Relaxed structures: WS2

In a sheet of WS2, every W atom was replaced by V, Nb, Mo or Ta. Each began in the structure of WS2, and the atoms and the in-plane lattice relaxed within its symmetry.

A sheet of VS2, spin-polarized, relaxed in PBE (VASP):
3
Lattice="3.1784 0 0 -1.5892 2.7526 0 0 0 16.0503" pbc="T T F"
S 0 1.835 6.535
V 1.589 0.918 8.025
S 0 1.835 9.515

A sheet of VS2, held on the lattice of WS2, spin-polarized, relaxed in PBE (VASP):
3
Lattice="3.1869 0 0 -1.5935 2.76 0 0 0 16.1498" pbc="T T F"
S 0 1.84 6.587
V 1.593 0.92 8.075
S 0 1.84 9.563
